Relaxed structures: Ga2S3

A uniaxial stress strained Ga2S3 along [001]. Positive strain is tensile. The atoms and the rest of the lattice relaxed, so that the only stress is the imposed one.

Ga2S3 (Cm), relaxed in r2SCAN (VASP):
{"group": "Cm", "cell": {"a": 16.032, "b": 3.676, "c": 8.977, "beta": 114.57}, "sites": [["Ga", "2a", 0.0001, 0, 0.0019], ["Ga", "2a", 0.062, 0, 0.4224], ["Ga", "2a", 0.1415, 0.5, 0.8156], ["Ga", "2a", 0.295, 0, 0.6811], ["S", "2a", 0.0307, 0.5, 0.5585], ["S", "2a", 0.0946, 0.5, 0.0246], ["S", "2a", 0.1999, 0, 0.4221], ["S", "2a", 0.2382, 0, 0.8812], ["S", "2a", 0.3918, 0.5, 0.7331], ["S", "2a", 0.4409, 0.5, 0.1813]]}

Ga2S3 (Cm), relaxed in PBEsol (GPAW):
{"group": "Cm", "cell": {"a": 15.951, "b": 3.668, "c": 8.943, "beta": 114.91}, "sites": [["Ga", "2a", 0.001, 0, 0.0025], ["Ga", "2a", 0.0594, 0, 0.4219], ["Ga", "2a", 0.1426, 0.5, 0.8177], ["Ga", "2a", 0.2955, 0, 0.6801], ["S", "2a", 0.0268, 0.5, 0.5587], ["S", "2a", 0.0992, 0.5, 0.034], ["S", "2a", 0.198, 0, 0.4162], ["S", "2a", 0.2421, 0, 0.8868], ["S", "2a", 0.3945, 0.5, 0.7273], ["S", "2a", 0.4355, 0.5, 0.1765]]}

Ga2S3 (Cm), -0.8% uniaxial strain along [001], relaxed in r2SCAN (VASP):
{"group": "Cm", "cell": {"a": 16.068, "b": 3.678, "c": 8.904, "beta": 114.31}, "sites": [["Ga", "2a", 0.0624, 0, 0.4223], ["Ga", "2a", 0.1428, 0.5, 0.8176], ["Ga", "2a", 0.2948, 0, 0.6801], ["Ga", "2a", 0.4992, 0.5, 0.0003], ["S", "2a", 0.0319, 0.5, 0.5602], ["S", "2a", 0.0936, 0.5, 0.0252], ["S", "2a", 0.1995, 0, 0.4202], ["S", "2a", 0.2389, 0, 0.8833], ["S", "2a", 0.3911, 0.5, 0.7304], ["S", "2a", 0.4406, 0.5, 0.1821]]}

Ga2S3 (Cm), -0.8% uniaxial strain along [001], relaxed in PBEsol (GPAW):
{"group": "Cm", "cell": {"a": 15.979, "b": 3.67, "c": 8.87, "beta": 114.63}, "sites": [["Ga", "2a", 0.0599, 0, 0.4218], ["Ga", "2a", 0.1437, 0.5, 0.8195], ["Ga", "2a", 0.2954, 0, 0.6792], ["Ga", "2a", 0.5, 0.5, 0.0008], ["S", "2a", 0.028, 0.5, 0.5603], ["S", "2a", 0.0981, 0.5, 0.0347], ["S", "2a", 0.1979, 0, 0.4144], ["S", "2a", 0.2427, 0, 0.8888], ["S", "2a", 0.3939, 0.5, 0.7246], ["S", "2a", 0.4352, 0.5, 0.1775]]}

Ga2S3 (Cm), +0.8% uniaxial strain along [001], relaxed in r2SCAN (VASP) (doubtful):
{"group": "Cm", "cell": {"a": 16.039, "b": 3.674, "c": 9.047, "beta": 114.93}, "sites": [["Ga", "2a", 0.0012, 0, 0.0027], ["Ga", "2a", 0.0615, 0, 0.4223], ["Ga", "2a", 0.1408, 0.5, 0.8144], ["Ga", "2a", 0.295, 0, 0.6824], ["S", "2a", 0.0298, 0.5, 0.5572], ["S", "2a", 0.0956, 0.5, 0.0238], ["S", "2a", 0.1998, 0, 0.4241], ["S", "2a", 0.2377, 0, 0.8801], ["S", "2a", 0.392, 0.5, 0.7349], ["S", "2a", 0.4414, 0.5, 0.1797]]}

Ga2S3 (Cm), +0.8% uniaxial strain along [001], relaxed in PBEsol (GPAW):
{"group": "Cm", "cell": {"a": 15.93, "b": 3.667, "c": 9.014, "beta": 115.2}, "sites": [["Ga", "2a", 0.0021, 0, 0.004], ["Ga", "2a", 0.059, 0, 0.4219], ["Ga", "2a", 0.1416, 0.5, 0.8159], ["Ga", "2a", 0.2956, 0, 0.6811], ["S", "2a", 0.0257, 0.5, 0.5572], ["S", "2a", 0.1002, 0.5, 0.0331], ["S", "2a", 0.1981, 0, 0.4181], ["S", "2a", 0.2416, 0, 0.8851], ["S", "2a", 0.3951, 0.5, 0.7299], ["S", "2a", 0.4359, 0.5, 0.1754]]}

Ga2S3 (Cm), +1.6% uniaxial strain along [001], relaxed in r2SCAN (VASP) (doubtful):
{"group": "Cm", "cell": {"a": 16.0, "b": 3.673, "c": 9.119, "beta": 115.19}, "sites": [["Ga", "2a", 0.0024, 0, 0.0047], ["Ga", "2a", 0.061, 0, 0.4223], ["Ga", "2a", 0.1395, 0.5, 0.8121], ["Ga", "2a", 0.2953, 0, 0.6835], ["S", "2a", 0.0284, 0.5, 0.5554], ["S", "2a", 0.0967, 0.5, 0.0232], ["S", "2a", 0.2001, 0, 0.4261], ["S", "2a", 0.237, 0, 0.8779], ["S", "2a", 0.3927, 0.5, 0.7376], ["S", "2a", 0.4417, 0.5, 0.1788]]}

Ga2S3 (Cm), +1.6% uniaxial strain along [001], relaxed in PBEsol (GPAW):
{"group": "Cm", "cell": {"a": 15.902, "b": 3.665, "c": 9.085, "beta": 115.46}, "sites": [["Ga", "2a", 0.0031, 0, 0.0056], ["Ga", "2a", 0.0586, 0, 0.4219], ["Ga", "2a", 0.1405, 0.5, 0.8142], ["Ga", "2a", 0.2957, 0, 0.682], ["S", "2a", 0.0247, 0.5, 0.5555], ["S", "2a", 0.1012, 0.5, 0.0322], ["S", "2a", 0.1984, 0, 0.4199], ["S", "2a", 0.2409, 0, 0.8832], ["S", "2a", 0.3957, 0.5, 0.7325], ["S", "2a", 0.4362, 0.5, 0.1746]]}

Ga2S3 (Cm), +1.6% uniaxial strain along [001], other dimensions held, relaxed in r2SCAN (VASP):
{"group": "Cm", "cell": {"a": 16.081, "b": 3.676, "c": 9.119, "beta": 114.92}, "sites": [["Ga", "2a", 0.0015, 0, 0.0034], ["Ga", "2a", 0.0623, 0, 0.4224], ["Ga", "2a", 0.1395, 0.5, 0.812], ["Ga", "2a", 0.2948, 0, 0.6837], ["S", "2a", 0.0298, 0.5, 0.5558], ["S", "2a", 0.0951, 0.5, 0.021], ["S", "2a", 0.2008, 0, 0.4267], ["S", "2a", 0.2363, 0, 0.878], ["S", "2a", 0.3917, 0.5, 0.7379], ["S", "2a", 0.443, 0.5, 0.1807]]}

Ga2S3 (Cm), +1.6% uniaxial strain along [001], other dimensions held, relaxed in PBEsol (GPAW):
{"group": "Cm", "cell": {"a": 15.997, "b": 3.668, "c": 9.085, "beta": 115.26}, "sites": [["Ga", "2a", 0.0024, 0, 0.0043], ["Ga", "2a", 0.0596, 0, 0.4221], ["Ga", "2a", 0.1406, 0.5, 0.814], ["Ga", "2a", 0.2953, 0, 0.6823], ["S", "2a", 0.0259, 0.5, 0.556], ["S", "2a", 0.0997, 0.5, 0.0303], ["S", "2a", 0.1988, 0, 0.4207], ["S", "2a", 0.2403, 0, 0.8832], ["S", "2a", 0.3946, 0.5, 0.7325], ["S", "2a", 0.4376, 0.5, 0.1762]]}
